Relaxed structures: ScGa2Al3N6

One point defect at a time was put into ScGa2Al3N6: N vacancy (site 2 of 6); N vacancy (site 6 of 6); Ga-on-Al antisite (site 1 of 3). The perfect cell has 36 atoms. Its lattice was held, and the atoms relaxed.

ScGa2Al3N6 (P3m1), relaxed in r2SCAN:
{"group": "P3m1", "cell": {"a": 3.19, "c": 15.482}, "sites": [["Al", "1a", 0, 0, 0.5065], ["Al", "1b", "1/3", "2/3", 0.6654], ["Al", "1b", "1/3", "2/3", 0.9916], ["Ga", "1a", 0, 0, 0.829], ["Ga", "1b", "1/3", "2/3", 0.3439], ["N", "1a", 0, 0, 0.3024], ["N", "1a", 0, 0, 0.6291], ["N", "1a", 0, 0, 0.9561], ["N", "1b", "1/3", "2/3", 0.113], ["N", "1b", "1/3", "2/3", 0.471], ["N", "1b", "1/3", "2/3", 0.788], ["Sc", "1a", 0, 0, 0.1641]]}

A neutral N vacancy (site 2 of 6) in ScGa2Al3N6 (P3m1), 36-atom cell, spin-polarized, relaxed in r2SCAN:
{"group": "P31m", "cell": {"a": 5.525, "c": 15.482}, "sites": [["Al", "1a", 0, 0, 0.0065], ["Al", "1a", 0, 0, 0.3348], ["Al", "2b", "1/3", "2/3", 0.0064], ["Al", "2b", "1/3", "2/3", 0.3352], ["Al", "3c", 0, 0.6676, 0.4946], ["Ga", "1a", 0, 0, 0.6606], ["Ga", "2b", "1/3", "2/3", 0.6571], ["Ga", "3c", 0, 0.6664, 0.1706], ["N", "1a", 0, 0, 0.2113], ["N", "1a", 0, 0, 0.531], ["N", "2b", "1/3", "2/3", 0.2117], ["N", "2b", "1/3", "2/3", 0.5296], ["N", "2b", "1/3", "2/3", 0.8837], ["N", "3c", 0, 0.6627, 0.6991], ["N", "3c", 0, 0.6655, 0.0424], ["N", "3c", 0, 0.667, 0.3712], ["Sc", "3c", 0, 0.6834, 0.8363]]}

A neutral N vacancy (site 2 of 6) in ScGa2Al3N6 (P3m1), 36-atom cell, spin-polarized, relaxed in PBEsol:
{"group": "P31m", "cell": {"a": 5.528, "c": 15.46}, "sites": [["Al", "1a", 0, 0, 0.6651], ["Al", "1a", 0, 0, 0.9949], ["Al", "2b", "1/3", "2/3", 0.6648], ["Al", "2b", "1/3", "2/3", 0.994], ["Al", "3c", 0, 0.3325, 0.5049], ["Ga", "1a", 0, 0, 0.339], ["Ga", "2b", "1/3", "2/3", 0.3422], ["Ga", "3c", 0, 0.3334, 0.8299], ["N", "1a", 0, 0, 0.4684], ["N", "1a", 0, 0, 0.789], ["N", "2b", "1/3", "2/3", 0.1169], ["N", "2b", "1/3", "2/3", 0.4699], ["N", "2b", "1/3", "2/3", 0.7887], ["N", "3c", 0, 0.333, 0.6287], ["N", "3c", 0, 0.334, 0.9582], ["N", "3c", 0, 0.337, 0.3002], ["Sc", "3c", 0, 0.3192, 0.1637]]}

A neutral N vacancy (site 6 of 6) in ScGa2Al3N6 (P3m1), 36-atom cell, relaxed in r2SCAN:
{"group": "P31m", "cell": {"a": 5.525, "c": 15.482}, "sites": [["Al", "1a", 0, 0, 0.0076], ["Al", "1a", 0, 0, 0.3353], ["Al", "2b", "1/3", "2/3", 0.0101], ["Al", "2b", "1/3", "2/3", 0.3326], ["Al", "3c", 0, 0.6671, 0.4935], ["Ga", "1a", 0, 0, 0.6565], ["Ga", "2b", "1/3", "2/3", 0.6561], ["Ga", "3c", 0, 0.6815, 0.1724], ["N", "1a", 0, 0, 0.5286], ["N", "1a", 0, 0, 0.8864], ["N", "2b", "1/3", "2/3", 0.211], ["N", "2b", "1/3", "2/3", 0.5281], ["N", "2b", "1/3", "2/3", 0.8883], ["N", "3c", 0, 0.6663, 0.6972], ["N", "3c", 0, 0.6681, 0.37], ["N", "3c", 0, 0.6692, 0.0443], ["Sc", "3c", 0, 0.6656, 0.8365]]}

A neutral N vacancy (site 6 of 6) in ScGa2Al3N6 (P3m1), 36-atom cell, relaxed in PBEsol:
{"group": "P31m", "cell": {"a": 5.528, "c": 15.46}, "sites": [["Al", "1a", 0, 0, 0.6648], ["Al", "1a", 0, 0, 0.993], ["Al", "2b", "1/3", "2/3", 0.6673], ["Al", "2b", "1/3", "2/3", 0.9902], ["Al", "3c", 0, 0.3329, 0.5061], ["Ga", "1a", 0, 0, 0.3428], ["Ga", "2b", "1/3", "2/3", 0.3433], ["Ga", "3c", 0, 0.3178, 0.8278], ["N", "1a", 0, 0, 0.1146], ["N", "1a", 0, 0, 0.4709], ["N", "2b", "1/3", "2/3", 0.1124], ["N", "2b", "1/3", "2/3", 0.4714], ["N", "2b", "1/3", "2/3", 0.7895], ["N", "3c", 0, 0.3305, 0.956], ["N", "3c", 0, 0.332, 0.63], ["N", "3c", 0, 0.3337, 0.3024], ["Sc", "3c", 0, 0.3345, 0.1636]]}

A neutral Ga-on-Al antisite (site 1 of 3) in ScGa2Al3N6 (P3m1), 36-atom cell, relaxed in r2SCAN:
{"group": "P31m", "cell": {"a": 5.525, "c": 15.482}, "sites": [["Al", "2b", "1/3", "2/3", 0.4934], ["Al", "3c", 0, 0.3328, 0.0083], ["Al", "3c", 0, 0.3346, 0.3337], ["Ga", "1a", 0, 0, 0.1709], ["Ga", "1a", 0, 0, 0.4937], ["Ga", "2b", "1/3", "2/3", 0.1702], ["Ga", "3c", 0, 0.3345, 0.6572], ["N", "1a", 0, 0, 0.044], ["N", "1a", 0, 0, 0.3675], ["N", "1a", 0, 0, 0.6971], ["N", "2b", "1/3", "2/3", 0.0434], ["N", "2b", "1/3", "2/3", 0.3707], ["N", "2b", "1/3", "2/3", 0.699], ["N", "3c", 0, 0.3322, 0.8872], ["N", "3c", 0, 0.3341, 0.2113], ["N", "3c", 0, 0.3416, 0.5304], ["Sc", "1a", 0, 0, 0.8354], ["Sc", "2b", "1/3", "2/3", 0.8368]]}

A neutral Ga-on-Al antisite (site 1 of 3) in ScGa2Al3N6 (P3m1), 36-atom cell, relaxed in PBEsol:
{"group": "P31m", "cell": {"a": 5.528, "c": 15.46}, "sites": [["Al", "2b", "1/3", "2/3", 0.506], ["Al", "3c", 0, 0.6654, 0.6661], ["Al", "3c", 0, 0.6671, 0.9921], ["Ga", "1a", 0, 0, 0.506], ["Ga", "1a", 0, 0, 0.8294], ["Ga", "2b", "1/3", "2/3", 0.83], ["Ga", "3c", 0, 0.6657, 0.3422], ["N", "1a", 0, 0, 0.3022], ["N", "1a", 0, 0, 0.6324], ["N", "1a", 0, 0, 0.9564], ["N", "2b", "1/3", "2/3", 0.3005], ["N", "2b", "1/3", "2/3", 0.6292], ["N", "2b", "1/3", "2/3", 0.957], ["N", "3c", 0, 0.6592, 0.4692], ["N", "3c", 0, 0.666, 0.789], ["N", "3c", 0, 0.6677, 0.1136], ["Sc", "1a", 0, 0, 0.1646], ["Sc", "2b", "1/3", "2/3", 0.1634]]}
